Computed properties of Hf3Ga (Pm-3n)

Hf3Ga was built from Ti3Ga (Pm-3n) by replacing Ti by Hf.

How was it computed?
Structure relaxed by r2SCAN in the program VASP. Relaxed separately: PBEsol (VASP).

Computing times, on virtual CPUs of a shared Intel Xeon server
Method | k-points | One run
r2SCAN (VASP) | 8×8×8 | not given
PBEsol (VASP) | 8×8×8 | not given
MS2 (GPAW) | 8×8×8 | 3.8 min on 4 CPUs
MS-B86bl (VASP) | 8×8×8 | not given
HSE06 (VASP) | 6×6×6 | not given
One run is the wall time to compute the 8-atom cell from scratch, at fixed geometry with those k-points, plus any analysis of its bands, orbitals and charges, which differs between methods. HSE06 (VASP) takes its exact exchange from every second k-point along each axis.

The thermal expansion is from quasi-harmonic theory to first order, for the perfect crystal. Against 74 measured crystals, r2SCAN's mean coefficient was typically 10% off, and one time in ten 30% or more. PBEsol's was no worse, at 9% and 21%. The phonons were computed in supercells, with k-meshes of their own and a smearing of 0.3 eV. The learned potential's expansion is only a rough guide: typically 10% off PBEsol's, and at times a third or more. A metal's electrons add a small part, which the learned potential leaves out. The heat capacity is that of harmonic phonons and any free electrons at the static lattice, with the work of expansion. Against 65 measured crystals, the heat capacity in r2SCAN or PBEsol was typically 1.5% off, and one time in ten 5% or more.

Where are the atoms?
The crystal is cubic (Pm-3n). Its primitive cell in fractional coordinates:
a, b, c = 5.425, 5.425, 5.425 Å; α, β, γ = 90°, 90°, 90°
Hf 0.25 0 0.5
Hf 0.75 0 0.5
Hf 0.5 0.75 0
Hf 0.5 0.25 0
Hf 0 0.5 0.75
Hf 0 0.5 0.25
Ga 0 0 0
Ga 0.5 0.5 0.5

What does the calculation predict?
Method | Formation energy (eV/atom) | Volume per atom (Å³) | Mean linear thermal expansion coefficient at 300 K (10⁻⁶/K) | Heat capacity at constant pressure at 300 K (J/(K·mol of atoms))
r2SCAN | −0.211 | 19.96 | 9.15 | 25.1
PBEsol | −0.229 | 19.44 | 9.48 | 25.2

It has no band gap in r2SCAN, and the states at the Fermi level are mainly Hf d and Hf p. It has none in HSE06 either.

What is known of its stability?
At 0 K, r2SCAN finds no imaginary vibration at the zone centre.